Pt2NiAuAl6 (P3m1)

Pt2NiAuAl6 was modelled from Pt2NiAgAl6 (P3m1; itself made from Pt2Al3 by substitution) by replacing Ag by Au.

How was it computed?
r2SCAN: meta-GGA DFT (our DFT code), gave the structure
MACE-MPA-0: machine-learned potential, relaxed for itself
optPBE-vdW: plane-wave DFT (VASP), relaxed for itself

Computing times, on virtual CPUs of a shared AMD EPYC server
Method | k-points | One run
r2SCAN (our DFT code) | 8×8×3 | 47 s on 1 CPU
r2SCAN (VASP) | 8×8×3 | not given
optPBE-vdW (VASP) | 8×8×3 | not given
r2SCAN+rVV10 (our DFT code) | 8×8×3 | 21 s on 1 CPU
HSE06 (our DFT code) | 8×8×3 | 64 s on 4 CPUs
MACE-MPA-0 | n/a | under 1 s on 1 CPU
One run is the wall time to compute the 10-atom cell from scratch, at fixed geometry with those k-points, plus any analysis of its bands, orbitals and charges, which differs between methods.

The properties listed below are for a state with no moment on Ni. optPBE-vdW is a nonlocal van der Waals functional whose exchange was fitted to molecular dimers. The density of states is a broadened average over interpolated bands, and can be 20% or more from the value at the Fermi level itself.

What does the calculation predict?
Property | Method and value
Formation energy (eV/atom) | r2SCAN gives −0.801, MACE-MPA-0 gives −0.735, optPBE-vdW gives −0.747
Volume per atom (Å³) | r2SCAN gives 15.65, MACE-MPA-0 gives 15.87, optPBE-vdW gives 16.16
Bulk modulus (GPa) | MACE-MPA-0 gives 144
Density of states at E_F (states/eV per atom) | r2SCAN gives 0.18, optPBE-vdW gives 0.20

It has no band gap in r2SCAN. It has none in HSE06 either.

What is known of its stability?
At 0 K, MACE-MPA-0 finds no imaginary vibration in a supercell of 40 atoms.

Where are the atoms?
data_Pt2NiAuAl6
_symmetry_space_group_name_H-M 'P3m1'
_symmetry_Int_Tables_number 156
_cell_length_a 4.192
_cell_length_b 4.192
_cell_length_c 10.284
_cell_angle_alpha 90
_cell_angle_beta 90
_cell_angle_gamma 120
loop_
_atom_site_label
_atom_site_fract_x
_atom_site_fract_y
_atom_site_fract_z
Al1 0.6667 0.3333 0.0049
Al2 0 0 0.3264
Al3 0.3333 0.6667 0.1864
Al4 0.6667 0.3333 0.4677
Al5 0 0 0.8296
Al6 0.3333 0.6667 0.6755
Ni1 0.3333 0.6667 0.4238
Au1 0 0 0.5812
Pt1 0 0 0.0871
Pt2 0.3333 0.6667 0.9174